Crystal record: Ti3Ir2NiAl2Si (Amm2)

This crystal was built from Ti3Ir2NiGa3 (P-62m) by replacing 33.3% of the Ga by Si in an ordered pattern, then replacing Ga by Al.

Method
Structure relaxed by r2SCAN in our DFT code. Relaxed separately: the machine-learned potential SevenNet-l3i5.

Computing times, on virtual CPUs of a shared AMD EPYC server
Method | k-points | One run
r2SCAN (our DFT code) | 5×5×11 | 77 s on 1 CPU
r2SCAN (VASP) | 5×5×11 | not given
r2SCAN (our DFT code, second run) | 5×5×11 | 45 s on 1 CPU
HSE06 (our DFT code) | 3×3×6 | 1.8 min on 1 CPU
SevenNet-l3i5 | n/a | under 1 s on 1 CPU
One run is the wall time to compute the 9-atom cell from scratch, at fixed geometry with those k-points, plus any analysis of its bands, orbitals and charges, which differs between methods.

The properties listed below are for a state with no moment on Ni.

Structure
data_Ti3Ir2NiAl2Si
_symmetry_space_group_name_H-M 'Amm2'
_symmetry_Int_Tables_number 38
_cell_length_a 2.995
_cell_length_b 12.179
_cell_length_c 7.102
_cell_angle_alpha 90
_cell_angle_beta 90
_cell_angle_gamma 90
loop_
_atom_site_label
_atom_site_fract_x
_atom_site_fract_y
_atom_site_fract_z
Ti1 0 0 0.3895
Ti2 0 0.3096 0.3092
Ni1 0 0 0.983
Si1 0.5 0 0.7309
Al1 0.5 0.1317 0.1361
Ir1 0.5 0.3335 0.003

Properties
Method | Formation energy (eV/atom) | Volume per atom (Å³) | Bulk modulus (GPa)
r2SCAN | −0.860 | 14.39 | n/a
SevenNet-l3i5 | −0.857 | 14.32 | 187

It has no band gap in r2SCAN.

Stability
At 0 K, SevenNet-l3i5 finds no imaginary vibration in a supercell of 36 atoms.